Relaxed structures: Al3P2As

In Al3P2As, one Al atom in 12 (next to 1 As and 3 P) was replaced by Ti, Ga or Cd. All runs used one cell of 24 atoms, in which the atoms and the lattice relaxed.

Ti substituting for Al (next to 1 As and 3 P) in Al3P2As (C222), 1 in 12, spin-polarized, relaxed in PBEsol (VASP):
24
Lattice="5.5458 0.0094 5.5522 -5.5562 -0.0035 5.5626 2.7658 -8.3175 -0.0071" pbc="T T T"
P 0.003 -0.006 0.004
Al 1.386 -4.174 1.437
P 2.768 -5.573 2.774
P -0.025 -2.781 2.753
P -2.775 -0.005 2.79
Al 1.399 -6.959 4.148
Al -1.409 -4.157 4.106
Al 4.158 -4.161 4.094
Ti 1.336 -1.328 4.117
As 5.542 -5.558 5.544
As 2.751 -2.77 5.547
P 2.756 -8.289 5.581
As -0.015 -5.543 5.551
As -2.781 -2.765 5.568
Al -1.428 -6.959 6.952
Al 4.13 -6.946 6.977
Al 1.371 -4.163 7.019
Al -1.359 -1.355 6.968
Al 4.173 -1.345 6.953
P 0.012 -8.293 8.312
P 2.762 -5.561 8.343
P -0.007 -2.747 8.345
Al 1.412 -6.96 9.705
Al 1.354 -1.349 9.713

Ga substituting for Al (next to 1 As and 3 P) in Al3P2As (C222), 1 in 12, relaxed in PBEsol (VASP):
24
Lattice="5.5412 0.0001 5.5413 -5.5413 0 5.5413 2.7706 -8.2948 -0.0002" pbc="T T T"
Al 1.386 -4.145 1.452
P 2.77 -5.556 2.769
P 0.003 -2.736 2.773
P -2.771 0.001 2.77
P 2.767 -0.001 2.774
Al 1.413 -6.946 4.139
Al -1.383 -4.148 4.091
Al 4.155 -4.147 4.087
Ga 1.361 -1.352 4.145
As 0.001 -5.539 5.542
As 5.539 -5.532 5.543
As -2.77 -2.759 5.54
As 2.773 -2.76 5.542
P 0.001 -0.001 5.539
P 5.541 0.001 5.54
Al -1.412 -6.947 6.944
Al 4.13 -6.946 6.94
Al -1.361 -1.349 6.942
Al 4.183 -1.347 6.944
Al 1.384 -4.147 6.99
P 2.77 -5.556 8.31
P 0 -2.738 8.31
Al 1.408 -6.944 9.682
Al 1.359 -1.35 9.681

Cd substituting for Al (next to 1 As and 3 P) in Al3P2As (C222), 1 in 12, relaxed in PBEsol (VASP):
24
Lattice="5.5007 0.012 5.5087 -5.5656 0.0005 5.5735 2.7582 -8.4348 -0.0255" pbc="T T T"
Al 1.369 -4.246 1.396
P 2.746 -5.653 2.743
P -0.094 -2.896 2.671
P -0.026 -8.425 2.78
Al 1.369 -7.029 4.145
Al -1.449 -4.191 4.091
Al 4.149 -4.235 4.055
Cd 1.311 -1.346 4.104
As 5.511 -5.681 5.482
As -0.055 -5.582 5.518
P 2.673 -8.349 5.588
As 2.804 -2.904 5.595
As -2.802 -2.792 5.568
P -5.549 -0.007 5.578
Al -1.438 -7.034 6.926
Al 4.063 -7.026 6.939
Al -1.393 -1.346 6.948
Al 4.129 -1.313 6.92
Al 1.331 -4.227 7.015
P 0.008 -8.365 8.229
P 2.708 -5.644 8.33
P -0.052 -2.775 8.315
Al 1.363 -7.08 9.649
Al 1.302 -1.361 9.677
